Relaxed structures: CrBr2

The crystal structure of CrBr2 at 3 GPa was changed from C2/m to octahedral (1T) or P42/mnm. The composition was held, and the atoms and the lattice relaxed at 3 GPa within each structure's symmetry.

CrBr2 (P-3m1), at 3 GPa, spin-polarized, relaxed in rVV10:
{"group": "P-3m1", "cell": {"a": 3.761, "c": 5.785}, "sites": [["Br", "2d", "1/3", "2/3", 0.2601], ["Cr", "1a", 0, 0, 0]]}

CrBr2 (P42/mnm), at 3 GPa, spin-polarized, relaxed in rVV10:
{"group": "P4_2/mnm", "cell": {"a": 6.207, "c": 3.839}, "sites": [["Br", "4f", 0.1978, 0.8022, 0.5], ["Cr", "2a", 0, 0, 0]]}
